LaNdBi2 (R-3m)

The starting structure is that of NdBi (Fm-3m), with half of the Nd replaced by La in one ordered arrangement.

How was it computed?
PBE: plane-wave DFT (VASP), gave the structure
PET-OMat-S: machine-learned potential, relaxed for itself

Computing times, on virtual CPUs of a shared server
Method | k-points | One run
PBE (VASP) | 9×9×9 | 5.8 min on 16 CPUs
PET-OMat-S | n/a | under 1 s on 1 CPU
One run is the wall time to compute the 4-atom cell from scratch, at fixed geometry with those k-points, plus any analysis of its bands, orbitals and charges, which differs between methods.

The density of states is a broadened average over interpolated bands, and can be 20% or more from the value at the Fermi level itself. PBE: Without U the 4f levels lie too near the Fermi level. The Fermi velocity is from interpolated bands, which at times puts it 10 to 20% too low. The spins were started parallel, and another order may lie lower.

Where are the atoms?
The crystal is trigonal (R-3m). Its primitive cell in fractional coordinates:
a, b, c = 4.662, 4.662, 8.154 Å; α, β, γ = 90°, 106.61°, 120°
La 0 0.5 0.5
Nd 0 0 0
Bi 0.5024 0.2512 0.7536
Bi 0.4976 0.7488 0.2464

What does the calculation predict?
Property | PBE | PET-OMat-S
Formation energy (eV/atom) | −0.990 | −0.985
Spin moment per atom (μB) | 0.80 | n/a
Volume per atom (Å³) | 36.22 | 35.77
Bulk modulus (GPa) | n/a | 48
Density of states at E_F (states/eV per atom) | 1.53 | n/a
Mean Fermi velocity (10⁵ m/s) | 1.2 | n/a

It has no band gap in PBE, and the states at the Fermi level are mainly Nd f. All-electron PBE in the program FLEUR disagrees on the density of states at E_F, giving 4.42 states/eV per atom.

What is known of its stability?
At 0 K, PET-OMat-S finds no imaginary vibration in a supercell of 32 atoms.